Relaxed structures: TaRh2

Biaxial strain was applied to TaRh2 in the (100) plane. Positive strain is tensile. The atoms and the rest of the lattice relaxed, so that the only stress is the imposed one.

TaRh2 (Cmmm), relaxed in r2SCAN (VASP):
{"group": "Cmmm", "cell": {"a": 3.917, "b": 12.007, "c": 3.813}, "sites": [["Rh", "2a", 0, 0, 0], ["Rh", "2c", 0, 0.5, 0.5], ["Rh", "4j", 0, 0.167, 0.5], ["Ta", "4i", 0, 0.3458, 0]]}

TaRh2 (Cmmm), relaxed in PBEsol (GPAW):
{"group": "Cmmm", "cell": {"a": 3.898, "b": 11.945, "c": 3.807}, "sites": [["Rh", "2a", 0, 0, 0], ["Rh", "2c", 0, 0.5, 0.5], ["Rh", "4j", 0, 0.1667, 0.5], ["Ta", "4i", 0, 0.3452, 0]]}

TaRh2 (Cmmm), -0.75% biaxial strain in the (100) plane, relaxed in r2SCAN (VASP):
{"group": "Cmmm", "cell": {"a": 3.949, "b": 11.917, "c": 3.785}, "sites": [["Rh", "2a", 0, 0, 0], ["Rh", "2c", 0, 0.5, 0.5], ["Rh", "4j", 0, 0.1673, 0.5], ["Ta", "4i", 0, 0.3455, 0]]}

TaRh2 (Cmmm), -0.75% biaxial strain in the (100) plane, relaxed in PBEsol (GPAW):
{"group": "Cmmm", "cell": {"a": 3.93, "b": 11.855, "c": 3.779}, "sites": [["Rh", "2a", 0, 0, 0], ["Rh", "2c", 0, 0.5, 0.5], ["Rh", "4j", 0, 0.167, 0.5], ["Ta", "4i", 0, 0.3449, 0]]}

TaRh2 (Cmmm), +0.75% biaxial strain in the (100) plane, relaxed in r2SCAN (VASP):
{"group": "Cmmm", "cell": {"a": 3.885, "b": 12.097, "c": 3.842}, "sites": [["Rh", "2a", 0, 0, 0], ["Rh", "2c", 0, 0.5, 0.5], ["Rh", "4j", 0, 0.1667, 0.5], ["Ta", "4i", 0, 0.3461, 0]]}

TaRh2 (Cmmm), +0.75% biaxial strain in the (100) plane, relaxed in PBEsol (GPAW):
{"group": "Cmmm", "cell": {"a": 3.866, "b": 12.035, "c": 3.836}, "sites": [["Rh", "2a", 0, 0, 0], ["Rh", "2c", 0, 0.5, 0.5], ["Rh", "4j", 0, 0.1664, 0.5], ["Ta", "4i", 0, 0.3454, 0]]}

TaRh2 (Cmmm), +1.5% biaxial strain in the (100) plane, relaxed in r2SCAN (VASP):
{"group": "Cmmm", "cell": {"a": 3.853, "b": 12.187, "c": 3.871}, "sites": [["Rh", "2a", 0, 0, 0], ["Rh", "2c", 0, 0.5, 0.5], ["Rh", "4j", 0, 0.1664, 0.5], ["Ta", "4i", 0, 0.3463, 0]]}

TaRh2 (Cmmm), +1.5% biaxial strain in the (100) plane, relaxed in PBEsol (GPAW):
{"group": "Cmmm", "cell": {"a": 3.835, "b": 12.124, "c": 3.864}, "sites": [["Rh", "2a", 0, 0, 0], ["Rh", "2c", 0, 0.5, 0.5], ["Rh", "4j", 0, 0.1662, 0.5], ["Ta", "4i", 0, 0.3457, 0]]}

TaRh2 (Cmmm), +1.5% biaxial strain in the (100) plane, other dimensions held, relaxed in r2SCAN (VASP):
{"group": "Cmmm", "cell": {"a": 3.917, "b": 12.187, "c": 3.871}, "sites": [["Rh", "2a", 0, 0, 0], ["Rh", "2c", 0, 0.5, 0.5], ["Rh", "4j", 0, 0.1667, 0.5], ["Ta", "4i", 0, 0.3465, 0]]}

TaRh2 (Cmmm), +1.5% biaxial strain in the (100) plane, other dimensions held, relaxed in PBEsol (GPAW):
{"group": "Cmmm", "cell": {"a": 3.898, "b": 12.124, "c": 3.864}, "sites": [["Rh", "2a", 0, 0, 0], ["Rh", "2c", 0, 0.5, 0.5], ["Rh", "4j", 0, 0.1665, 0.5], ["Ta", "4i", 0, 0.3459, 0]]}
